Relaxed structures: In4As3P

The amount of S in strained In4As3P was varied, by putting it in place of one As atom (site 1 of 2) in cells of 32 and 16 atoms. In each cell the atoms and the lattice normal to the strained plane relaxed.

In4As3P (P-42m), under +1.6% of biaxial strain in the (001) plane, relaxed in PBEsol (VASP):
{"group": "P-42m", "cell": {"a": 6.231, "c": 5.815}, "sites": [["As", "1b", 0.5, 0.5, 0.5], ["As", "2e", 0, 0.5, 0], ["In", "4n", 0.2458, 0.2458, 0.2544], ["P", "1c", 0, 0, 0.5]]}

In4As3P (P-42m), under +1.6% of biaxial strain in the (001) plane, relaxed in r2SCAN+D4 (VASP):
{"group": "P-42m", "cell": {"a": 6.231, "c": 5.815}, "sites": [["As", "1b", 0.5, 0.5, 0.5], ["As", "2e", 0, 0.5, 0], ["In", "4n", 0.246, 0.246, 0.2541], ["P", "1c", 0, 0, 0.5]]}

In4As3P (P-42m), under +1.6% of biaxial strain in the (001) plane, relaxed in vdW-DF-C09 (SIESTA):
{"group": "P-42m", "cell": {"a": 6.231, "c": 5.908}, "sites": [["As", "1b", 0.5, 0.5, 0.5], ["As", "2e", 0, 0.5, 0], ["In", "4n", 0.2461, 0.2461, 0.254], ["P", "1c", 0, 0, 0.5]]}

S substituting for As (site 1 of 2) in In4As3P (P-42m), under +1.6% of biaxial strain in the (001) plane, 8.33% S, relaxed in PBE (GPAW):
{"group": "I-42m", "cell": {"a": 12.462, "c": 12.008}, "sites": [["As", "2b", 0, 0, 0.5], ["As", "4c", 0, 0.5, 0], ["As", "16j", 0.0013, 0.2492, 0.7511], ["In", "8i", 0.1273, 0.1273, 0.6222], ["In", "8i", 0.1284, 0.1284, 0.1233], ["In", "16j", 0.1263, 0.3722, 0.3768], ["P", "8i", 0.2498, 0.2498, 0.9985], ["S", "2a", 0, 0, 0]]}

S substituting for As (site 1 of 2) in In4As3P (P-42m), under +1.6% of biaxial strain in the (001) plane, 8.33% S, relaxed in PBEsol (VASP):
{"group": "I-42m", "cell": {"a": 12.462, "c": 11.636}, "sites": [["As", "2b", 0, 0, 0.5], ["As", "4c", 0, 0.5, 0], ["As", "16j", 0.0013, 0.2491, 0.7515], ["In", "8i", 0.1271, 0.1271, 0.6223], ["In", "8i", 0.1283, 0.1283, 0.1225], ["In", "16j", 0.1261, 0.3721, 0.3767], ["P", "8i", 0.2499, 0.2499, 0.4984], ["S", "2a", 0, 0, 0]]}

S substituting for As (site 1 of 2) in In4As3P (P-42m), under +1.6% of biaxial strain in the (001) plane, 8.33% S, relaxed in vdW-DF-C09 (SIESTA):
{"group": "I-42m", "cell": {"a": 12.462, "c": 11.841}, "sites": [["As", "2b", 0, 0, 0.5], ["As", "4c", 0, 0.5, 0], ["As", "16j", 0.0014, 0.2491, 0.7514], ["In", "8i", 0.1269, 0.1269, 0.6225], ["In", "8i", 0.1283, 0.1283, 0.1229], ["In", "16j", 0.1259, 0.3723, 0.3765], ["P", "8i", 0.2499, 0.2499, 0.4984], ["S", "2a", 0, 0, 0]]}

S substituting for As (site 1 of 2) in In4As3P (P-42m), under +1.6% of biaxial strain in the (001) plane, 16.7% S, relaxed in PBE (GPAW):
{"group": "I-4m2", "cell": {"a": 8.812, "c": 12.016}, "sites": [["As", "2b", 0, 0, 0.5], ["As", "8h", 0.2487, 0.2513, 0.25], ["In", "8i", 0, 0.2528, 0.3776], ["In", "8i", 0, 0.2577, 0.8764], ["P", "4f", 0, 0.5, 0.0025], ["S", "2a", 0, 0, 0]]}

S substituting for As (site 1 of 2) in In4As3P (P-42m), under +1.6% of biaxial strain in the (001) plane, 16.7% S, relaxed in PBEsol (VASP):
{"group": "I-4m2", "cell": {"a": 8.812, "c": 11.628}, "sites": [["As", "2b", 0, 0, 0.5], ["As", "8h", 0.2493, 0.2507, 0.25], ["In", "8i", 0, 0.2524, 0.3773], ["In", "8i", 0, 0.2577, 0.8772], ["P", "4f", 0, 0.5, 0.0033], ["S", "2a", 0, 0, 0]]}

S substituting for As (site 1 of 2) in In4As3P (P-42m), under +1.6% of biaxial strain in the (001) plane, 16.7% S, relaxed in r2SCAN+D4 (VASP):
{"group": "I-4m2", "cell": {"a": 8.812, "c": 11.641}, "sites": [["As", "2b", 0, 0, 0.5], ["As", "8h", 0.2495, 0.2505, 0.25], ["In", "8i", 0, 0.2523, 0.3771], ["In", "8i", 0, 0.2578, 0.8772], ["P", "4f", 0, 0.5, 0.0033], ["S", "2a", 0, 0, 0]]}

S substituting for As (site 1 of 2) in In4As3P (P-42m), under +1.6% of biaxial strain in the (001) plane, 16.7% S, relaxed in vdW-DF-C09 (SIESTA):
{"group": "I-4m2", "cell": {"a": 8.812, "c": 11.845}, "sites": [["As", "2b", 0, 0, 0.5], ["As", "8h", 0.2491, 0.2509, 0.25], ["In", "8i", 0, 0.2521, 0.3771], ["In", "8i", 0, 0.2574, 0.8769], ["P", "4f", 0, 0.5, 0.0032], ["S", "2a", 0, 0, 0]]}
